Relaxed structures: MgGeAs2

Hydrostatic pressure was applied to MgGeAs2. The atoms and the lattice relaxed at each pressure.

MgGeAs2 (I-42d), relaxed in WC (SIESTA):
{"group": "I-42d", "cell": {"a": 6.014, "c": 11.179}, "sites": [["As", "8d", 0.2266, 0.75, 0.625], ["Ge", "4b", 0, 0, 0.5], ["Mg", "4a", 0, 0, 0]]}

MgGeAs2 (I-42d), at 0.5 GPa, relaxed in HSE06 (VASP):
{"group": "I-42d", "cell": {"a": 5.941, "c": 11.067}, "sites": [["As", "8d", 0.2248, 0.75, 0.625], ["Ge", "4b", 0, 0, 0.5], ["Mg", "4a", 0, 0, 0]]}

MgGeAs2 (I-42d), at 0.5 GPa, relaxed in r2SCAN (VASP):
{"group": "I-42d", "cell": {"a": 5.943, "c": 11.072}, "sites": [["As", "8d", 0.2256, 0.75, 0.625], ["Ge", "4b", 0, 0, 0.5], ["Mg", "4a", 0, 0, 0]]}

MgGeAs2 (I-42d), at 0.5 GPa, relaxed in WC (SIESTA):
{"group": "I-42d", "cell": {"a": 5.999, "c": 11.135}, "sites": [["As", "8d", 0.2269, 0.75, 0.625], ["Ge", "4b", 0, 0, 0.5], ["Mg", "4a", 0, 0, 0]]}

MgGeAs2 (I-42d), at 1 GPa, relaxed in HSE06 (VASP):
{"group": "I-42d", "cell": {"a": 5.928, "c": 11.03}, "sites": [["As", "8d", 0.225, 0.75, 0.625], ["Ge", "4b", 0, 0, 0.5], ["Mg", "4a", 0, 0, 0]]}

MgGeAs2 (I-42d), at 1 GPa, relaxed in PBEsol (VASP):
{"group": "I-42d", "cell": {"a": 5.945, "c": 10.969}, "sites": [["As", "8d", 0.2256, 0.75, 0.625], ["Ge", "4b", 0, 0, 0.5], ["Mg", "4a", 0, 0, 0]]}

MgGeAs2 (I-42d), at 1 GPa, relaxed in r2SCAN (VASP):
{"group": "I-42d", "cell": {"a": 5.93, "c": 11.033}, "sites": [["As", "8d", 0.2258, 0.75, 0.625], ["Ge", "4b", 0, 0, 0.5], ["Mg", "4a", 0, 0, 0]]}

MgGeAs2 (I-42d), at 1 GPa, relaxed in WC (SIESTA):
{"group": "I-42d", "cell": {"a": 5.985, "c": 11.09}, "sites": [["As", "8d", 0.2271, 0.75, 0.625], ["Ge", "4b", 0, 0, 0.5], ["Mg", "4a", 0, 0, 0]]}

MgGeAs2 (I-42d), at 2 GPa, relaxed in HSE06 (VASP):
{"group": "I-42d", "cell": {"a": 5.903, "c": 10.956}, "sites": [["As", "8d", 0.2254, 0.75, 0.625], ["Ge", "4b", 0, 0, 0.5], ["Mg", "4a", 0, 0, 0]]}

MgGeAs2 (I-42d), at 2 GPa, relaxed in PBEsol (VASP):
{"group": "I-42d", "cell": {"a": 5.922, "c": 10.881}, "sites": [["As", "8d", 0.2261, 0.75, 0.625], ["Ge", "4b", 0, 0, 0.5], ["Mg", "4a", 0, 0, 0]]}

MgGeAs2 (I-42d), at 2 GPa, relaxed in WC (SIESTA):
{"group": "I-42d", "cell": {"a": 5.956, "c": 11.012}, "sites": [["As", "8d", 0.2276, 0.75, 0.625], ["Ge", "4b", 0, 0, 0.5], ["Mg", "4a", 0, 0, 0]]}
